Computed properties of KScGeBr3Cl3 (P1)

This crystal was built from RbScGeCl6 (P312) by replacing 50% of the Cl by Br in an ordered pattern, then replacing Rb by K.

r2SCAN: meta-GGA DFT (our DFT code), gave the structure
HSE06: hybrid DFT (our DFT code), at the r2SCAN geometry
PBEsol: plane-wave DFT (our DFT code), relaxed for itself

Computing times, on virtual CPUs of a shared AMD EPYC server
Method | k-points | One run
r2SCAN (our DFT code) | 4×4×4 | 92 s on 1 CPU
PBEsol (our DFT code) | 4×4×4 | 52 s on 1 CPU
LAK (VASP) | 4×4×4 | not given
MVS (VASP) | 4×4×4 | not given
LC-ωPBE (VASP) | 3×3×2 | not given
HSE06 (our DFT code) | 3×3×2 | 58 s on 1 CPU
One run is the wall time to compute the 9-atom cell from scratch, at fixed geometry with those k-points, plus any analysis of its bands, orbitals and charges, which differs between methods.

The formation energy's elemental references include the Br2 molecule.

data_KScGeBr3Cl3
_symmetry_space_group_name_H-M 'P1'
_symmetry_Int_Tables_number 1
_cell_length_a 6.894
_cell_length_b 6.896
_cell_length_c 6.922
_cell_angle_alpha 89.72
_cell_angle_beta 89.91
_cell_angle_gamma 60.17
loop_
_atom_site_label
_atom_site_fract_x
_atom_site_fract_y
_atom_site_fract_z
Cl1 0.3769 0.6383 0.6948
Br1 0.6294 0.9971 0.7279
Br2 0.9801 0.378 0.7265
Cl2 0.9663 0.6574 0.296
Cl3 0.3724 0.9863 0.2953
Br3 0.6405 0.3767 0.2611
Sc1 0.6597 0.6734 0.4902
Ge1 0.331 0.336 0.5022
K1 0.0435 0.9568 0.0059

Property | Method and value
Band gap (eV) | r2SCAN gives 3.18, HSE06 gives 4.07, PBEsol gives 2.84
Formation energy (eV/atom) | r2SCAN gives −1.770, PBEsol gives −1.623
Volume per atom (Å³) | r2SCAN gives 31.72, PBEsol gives 31.03
Mean static permittivity | PBEsol gives 11.0

In r2SCAN the gap is nearly direct; the valence edge is mainly Br p and Ge s; the conduction edge is mainly Sc d. LC-ωPBE typically makes a semiconductor's gap 4.5 eV too wide. The hybrid LC-ωPBE in the program VASP disagrees on the band gap, giving 9.14 eV.

At 0 K, r2SCAN finds a vibration that is very soft or unstable, though PBEsol finds no imaginary vibration at the zone centre.